Relaxed structures: Ba2BiNbO6

In Ba2BiNbO6, every Ba atom was replaced by Ca, Sr, Sn or Pb. Each began in the structure of Ba2BiNbO6, and the atoms and the lattice relaxed within its symmetry.

Sn2BiNbO6 (Pmm2), unstable to distortion according to a learned potential, relaxed in PBEsol (VASP):
{"group": "Pmm2", "cell": {"a": 3.837, "b": 7.919, "c": 5.361}, "sites": [["Bi", "1c", 0.5, 0, 0.349], ["Nb", "1d", 0.5, 0.5, 0.4251], ["O", "1a", 0, 0, 0.5615], ["O", "1b", 0, 0.5, 0.5294], ["O", "1c", 0.5, 0, 0.9297], ["O", "1d", 0.5, 0.5, 0.0972], ["O", "2h", 0.5, 0.2639, 0.5478], ["Sn", "2g", 0, 0.2178, 0.8162]]}

Pb2BiNbO6 (Pmm2), held on the lattice of Ba2BiNbO6, relaxed in PBEsol (VASP):
{"group": "Pmm2", "cell": {"a": 4.079, "b": 7.993, "c": 5.294}, "sites": [["Bi", "1c", 0.5, 0, 0.3704], ["Nb", "1d", 0.5, 0.5, 0.4186], ["O", "1a", 0, 0, 0.5514], ["O", "1b", 0, 0.5, 0.4988], ["O", "1c", 0.5, 0, 0.9563], ["O", "1d", 0.5, 0.5, 0.0831], ["O", "2h", 0.5, 0.2729, 0.5489], ["Pb", "2g", 0, 0.2289, 0.8217]]}
